Relaxed structures: Hf3RuCu2

Films of Hf3RuCu2 were cut with (110) or (101) faces. Each has the bulk's composition, and bare surfaces. Indices refer to the conventional cell of the ordered crystal (P4/mmm). On the cubic axes of the simpler crystal in which Cu and Ru aren't told apart, (110) is of the type {110} and (101) is of the type {310}. The in-plane lattice was held at the bulk's, and all atoms relaxed.

Hf3RuCu2 (P4/mmm), relaxed in PBEsol (VASP):
{"group": "P4/mmm", "cell": {"a": 3.205, "c": 9.568}, "sites": [["Cu", "2h", 0.5, 0.5, 0.1658], ["Hf", "1a", 0, 0, 0], ["Hf", "2g", 0, 0, 0.3342], ["Ru", "1d", 0.5, 0.5, 0.5]]}

The (110) surface of Hf3RuCu2 (P4/mmm), 9.1 Å film, relaxed in r2SCAN (VASP):
24
Lattice="9.6382 0 0 0 4.5598 0 0 0 19.8025" pbc="T T F"
Hf 3.332 2.28 6.385
Hf 6.306 2.28 6.385
Ru 4.819 0 6.635
Hf 0 2.28 6.628
Cu 1.555 0 6.704
Cu 8.083 0 6.704
Cu 1.767 2.28 8.6
Cu 7.871 2.28 8.6
Hf 3.245 0 8.744
Hf 6.393 0 8.744
Ru 4.819 2.28 8.735
Hf 0 0 8.851
Hf 0 2.28 10.951
Ru 4.819 0 11.068
Hf 3.245 2.28 11.058
Hf 6.393 2.28 11.058
Cu 1.767 0 11.202
Cu 7.871 0 11.202
Cu 1.555 2.28 13.099
Cu 8.083 2.28 13.099
Hf 0 0 13.175
Ru 4.819 2.28 13.168
Hf 3.332 0 13.417
Hf 6.306 0 13.417

The (110) surface of Hf3RuCu2 (P4/mmm), 9.1 Å film, relaxed in PBEsol (VASP):
24
Lattice="9.5679 0 0 0 4.5322 0 0 0 19.8025" pbc="T T F"
Hf 3.302 2.266 6.414
Hf 6.266 2.266 6.414
Cu 1.55 0 6.712
Ru 4.784 0 6.651
Cu 8.018 0 6.712
Hf 0 2.266 6.66
Cu 1.756 2.266 8.624
Cu 7.812 2.266 8.624
Ru 4.784 2.266 8.74
Hf 3.22 0 8.755
Hf 6.348 0 8.755
Hf 0 0 8.863
Hf 0 2.266 10.94
Hf 3.22 2.266 11.048
Hf 6.348 2.266 11.048
Ru 4.784 0 11.063
Cu 1.756 0 11.179
Cu 7.812 0 11.179
Hf 0 0 13.143
Cu 1.55 2.266 13.09
Cu 8.018 2.266 13.09
Ru 4.784 2.266 13.152
Hf 3.302 0 13.388
Hf 6.266 0 13.388

The (101) surface of Hf3RuCu2 (P4/mmm), 9.1 Å film, relaxed in r2SCAN (VASP):
18
Lattice="10.1632 0 0 0 3.2243 0 0 0 21.1131" pbc="T T F"
Hf 5.965 0 6.622
Cu 1.062 1.612 6.556
Hf 9.154 0 7.404
Ru 4.272 1.612 7.686
Hf 2.174 0 8.384
Cu 7.177 1.612 8.505
Cu 10.043 1.612 9.402
Hf 5.09 0 9.683
Hf 8.105 0 10.557
Ru 3.024 1.612 10.557
Hf 0.957 0 11.43
Cu 6.168 1.612 11.711
Cu 9.034 1.612 12.608
Hf 3.874 0 12.729
Ru 1.775 1.612 13.427
Hf 7.057 0 13.709
Hf 0.083 0 14.491
Cu 4.985 1.612 14.557

The (101) surface of Hf3RuCu2 (P4/mmm), 9.1 Å film, relaxed in PBEsol (VASP):
18
Lattice="10.0903 0 0 0 3.2048 0 0 0 21.1131" pbc="T T F"
Hf 5.935 0 6.637
Cu 1.064 1.602 6.58
Hf 9.095 0 7.439
Ru 4.247 1.602 7.691
Hf 2.162 0 8.408
Cu 7.118 1.602 8.512
Cu 10.002 1.602 9.408
Hf 5.058 0 9.683
Hf 8.047 0 10.557
Ru 3.002 1.602 10.557
Hf 0.946 0 11.43
Cu 6.093 1.602 11.706
Cu 8.976 1.602 12.601
Hf 3.842 0 12.706
Ru 1.757 1.602 13.422
Hf 7 0 13.674
Hf 0.069 0 14.476
Cu 4.94 1.602 14.533
